Relaxed structures: Sc4Pt3Ag

In Sc4Pt3Ag, one Sc atom in 16 (8-fold site) was replaced by Ti, Ta or W. All runs used one cell of 32 atoms, in which the atoms and the lattice relaxed.

Sc4Pt3Ag (R-3m), relaxed in HSE06:
{"group": "R-3m", "cell": {"a": 4.684, "c": 23.009}, "sites": [["Ag", "3b", 0, 0, 0.5], ["Pt", "3a", 0, 0, 0], ["Pt", "6c", 0, 0, 0.249], ["Sc", "6c", 0, 0, 0.1223], ["Sc", "6c", 0, 0, 0.3725]]}

Ti substituting for Sc (8-fold site) in Sc4Pt3Ag (R-3m), 1 in 16, relaxed in r2SCAN:
{"group": "R3m", "cell": {"a": 9.348, "c": 22.935}, "sites": [["Ag", "3a", 0, 0, 0.5016], ["Ag", "9b", 0.167, 0.3341, 0.8333], ["Pt", "3a", 0, 0, 0.2468], ["Pt", "3a", 0, 0, 0.7589], ["Pt", "3a", 0, 0, 0.9999], ["Pt", "9b", 0.1667, 0.3335, 0.0863], ["Pt", "9b", 0.1708, 0.3416, 0.3343], ["Pt", "9b", 0.1809, 0.3618, 0.5762], ["Sc", "3a", 0, 0, 0.1225], ["Sc", "3a", 0, 0, 0.3721], ["Sc", "3a", 0, 0, 0.6294], ["Sc", "9b", 0.0006, 0.5003, 0.1224], ["Sc", "9b", 0.1669, 0.3338, 0.9608], ["Sc", "9b", 0.167, 0.334, 0.705], ["Sc", "9b", 0.1681, 0.3361, 0.2128], ["Ti", "3a", 0, 0, 0.8753]]}

Ti substituting for Sc (8-fold site) in Sc4Pt3Ag (R-3m), 1 in 16, relaxed in PBEsol:
{"group": "R3m", "cell": {"a": 9.276, "c": 22.721}, "sites": [["Ag", "3a", 0, 0, 0.5011], ["Ag", "9b", 0.0024, 0.5012, 0.5003], ["Pt", "3a", 0, 0, 0.2474], ["Pt", "3a", 0, 0, 0.7594], ["Pt", "3a", 0, 0, 0.998], ["Pt", "9b", 0.0016, 0.5008, 0.753], ["Pt", "9b", 0.1698, 0.3396, 0.3333], ["Pt", "9b", 0.1781, 0.3562, 0.5779], ["Sc", "3a", 0, 0, 0.1226], ["Sc", "3a", 0, 0, 0.3723], ["Sc", "3a", 0, 0, 0.6286], ["Sc", "9b", 0.0008, 0.5004, 0.1223], ["Sc", "9b", 0.1667, 0.3334, 0.7054], ["Sc", "9b", 0.1672, 0.3344, 0.9609], ["Sc", "9b", 0.1675, 0.3351, 0.2118], ["Ti", "3a", 0, 0, 0.8762]]}

Ti substituting for Sc (8-fold site) in Sc4Pt3Ag (R-3m), 1 in 16, relaxed in HSE06:
{"group": "R3m", "cell": {"a": 9.357, "c": 22.976}, "sites": [["Ag", "3a", 0, 0, 0.5019], ["Ag", "9b", 0.0001, 0.5001, 0.4998], ["Pt", "3a", 0, 0, 0.2502], ["Pt", "3a", 0, 0, 0.7544], ["Pt", "3a", 0, 0, 0.9996], ["Pt", "9b", 0.0025, 0.5012, 0.7522], ["Pt", "9b", 0.1699, 0.3399, 0.3353], ["Pt", "9b", 0.1823, 0.3646, 0.576], ["Sc", "3a", 0, 0, 0.1229], ["Sc", "3a", 0, 0, 0.373], ["Sc", "3a", 0, 0, 0.6294], ["Sc", "9b", 0.0002, 0.5001, 0.1227], ["Sc", "9b", 0.1667, 0.3334, 0.9607], ["Sc", "9b", 0.1673, 0.3345, 0.7048], ["Sc", "9b", 0.1679, 0.3358, 0.213], ["Ti", "3a", 0, 0, 0.8751]]}

Ta substituting for Sc (8-fold site) in Sc4Pt3Ag (R-3m), 1 in 16, relaxed in r2SCAN:
{"group": "R3m", "cell": {"a": 9.372, "c": 22.977}, "sites": [["Ag", "3a", 0, 0, 0.4975], ["Ag", "9b", 0.005, 0.5025, 0.5004], ["Pt", "3a", 0, 0, 0.0004], ["Pt", "3a", 0, 0, 0.2374], ["Pt", "3a", 0, 0, 0.7528], ["Pt", "9b", 0.0004, 0.5002, 0.2466], ["Pt", "9b", 0.01, 0.505, 0.9999], ["Pt", "9b", 0.0276, 0.5138, 0.7577], ["Sc", "3a", 0, 0, 0.3705], ["Sc", "3a", 0, 0, 0.6276], ["Sc", "3a", 0, 0, 0.8781], ["Sc", "9b", 0.0026, 0.5013, 0.372], ["Sc", "9b", 0.0026, 0.5013, 0.1207], ["Sc", "9b", 0.1667, 0.3334, 0.9616], ["Sc", "9b", 0.1676, 0.3351, 0.2115], ["Ta", "3a", 0, 0, 0.1239]]}

Ta substituting for Sc (8-fold site) in Sc4Pt3Ag (R-3m), 1 in 16, relaxed in PBEsol:
{"group": "R3m", "cell": {"a": 9.296, "c": 22.771}, "sites": [["Ag", "3a", 0, 0, 0.502], ["Ag", "9b", 0.1678, 0.3356, 0.8331], ["Pt", "3a", 0, 0, 0.2475], ["Pt", "3a", 0, 0, 0.762], ["Pt", "3a", 0, 0, 0.9995], ["Pt", "9b", 0.0018, 0.5009, 0.7531], ["Pt", "9b", 0.1702, 0.3405, 0.333], ["Pt", "9b", 0.178, 0.3561, 0.5767], ["Sc", "3a", 0, 0, 0.1224], ["Sc", "3a", 0, 0, 0.3724], ["Sc", "3a", 0, 0, 0.6289], ["Sc", "9b", 0.0007, 0.5004, 0.372], ["Sc", "9b", 0.002, 0.501, 0.1218], ["Sc", "9b", 0.1676, 0.3352, 0.2119], ["Sc", "9b", 0.168, 0.336, 0.9613], ["Ta", "3a", 0, 0, 0.8768]]}

Ta substituting for Sc (8-fold site) in Sc4Pt3Ag (R-3m), 1 in 16, relaxed in HSE06:
{"group": "R3m", "cell": {"a": 9.389, "c": 22.983}, "sites": [["Ag", "3a", 0, 0, 0.5025], ["Ag", "9b", 0.1691, 0.3382, 0.8328], ["Pt", "3a", 0, 0, 0.2483], ["Pt", "3a", 0, 0, 0.7602], ["Pt", "3a", 0, 0, 0.999], ["Pt", "9b", 0.0013, 0.5007, 0.7522], ["Pt", "9b", 0.1711, 0.3421, 0.3346], ["Pt", "9b", 0.1818, 0.3636, 0.5761], ["Sc", "3a", 0, 0, 0.122], ["Sc", "3a", 0, 0, 0.3724], ["Sc", "3a", 0, 0, 0.6299], ["Sc", "9b", 0.0018, 0.5009, 0.1223], ["Sc", "9b", 0.167, 0.3341, 0.7049], ["Sc", "9b", 0.1677, 0.3354, 0.9611], ["Sc", "9b", 0.168, 0.336, 0.2129], ["Ta", "3a", 0, 0, 0.8751]]}

W substituting for Sc (8-fold site) in Sc4Pt3Ag (R-3m), 1 in 16, relaxed in r2SCAN:
{"group": "R3m", "cell": {"a": 9.32, "c": 23.167}, "sites": [["Ag", "3a", 0, 0, 0.504], ["Ag", "9b", 0.1685, 0.3371, 0.8323], ["Pt", "3a", 0, 0, 0.0088], ["Pt", "3a", 0, 0, 0.2499], ["Pt", "3a", 0, 0, 0.7655], ["Pt", "9b", 0.0015, 0.5007, 0.7524], ["Pt", "9b", 0.1689, 0.3379, 0.3336], ["Pt", "9b", 0.1802, 0.3604, 0.5714], ["Sc", "3a", 0, 0, 0.1249], ["Sc", "3a", 0, 0, 0.3723], ["Sc", "3a", 0, 0, 0.6294], ["Sc", "9b", 0.0028, 0.5014, 0.3717], ["Sc", "9b", 0.0037, 0.5019, 0.1211], ["Sc", "9b", 0.0062, 0.5031, 0.6273], ["Sc", "9b", 0.1678, 0.3357, 0.2135], ["W", "3a", 0, 0, 0.8757]]}

W substituting for Sc (8-fold site) in Sc4Pt3Ag (R-3m), 1 in 16, relaxed in PBEsol:
{"group": "R3m", "cell": {"a": 9.235, "c": 22.925}, "sites": [["Ag", "3a", 0, 0, 0.5031], ["Ag", "9b", 0.004, 0.502, 0.4993], ["Pt", "3a", 0, 0, 0.0094], ["Pt", "3a", 0, 0, 0.2499], ["Pt", "3a", 0, 0, 0.7679], ["Pt", "9b", 0.0041, 0.5021, 0.9989], ["Pt", "9b", 0.0054, 0.5027, 0.7521], ["Pt", "9b", 0.1717, 0.3433, 0.5723], ["Sc", "3a", 0, 0, 0.1263], ["Sc", "3a", 0, 0, 0.3722], ["Sc", "3a", 0, 0, 0.628], ["Sc", "9b", 0.0003, 0.5002, 0.8783], ["Sc", "9b", 0.0036, 0.5018, 0.1206], ["Sc", "9b", 0.0064, 0.5032, 0.3719], ["Sc", "9b", 0.0092, 0.5046, 0.6271], ["W", "3a", 0, 0, 0.8816]]}

W substituting for Sc (8-fold site) in Sc4Pt3Ag (R-3m), 1 in 16, relaxed in HSE06:
{"group": "R3m", "cell": {"a": 9.363, "c": 23.065}, "sites": [["Ag", "3a", 0, 0, 0.5034], ["Ag", "9b", 0.1698, 0.3396, 0.8323], ["Pt", "3a", 0, 0, 0.0043], ["Pt", "3a", 0, 0, 0.2496], ["Pt", "3a", 0, 0, 0.7624], ["Pt", "9b", 0.0015, 0.5007, 0.7517], ["Pt", "9b", 0.1701, 0.3403, 0.3353], ["Pt", "9b", 0.1847, 0.3694, 0.573], ["Sc", "3a", 0, 0, 0.1231], ["Sc", "3a", 0, 0, 0.3726], ["Sc", "3a", 0, 0, 0.6305], ["Sc", "9b", 0.0016, 0.5008, 0.6273], ["Sc", "9b", 0.003, 0.5015, 0.1221], ["Sc", "9b", 0.1667, 0.3334, 0.7045], ["Sc", "9b", 0.1688, 0.3376, 0.2141], ["W", "3a", 0, 0, 0.873]]}
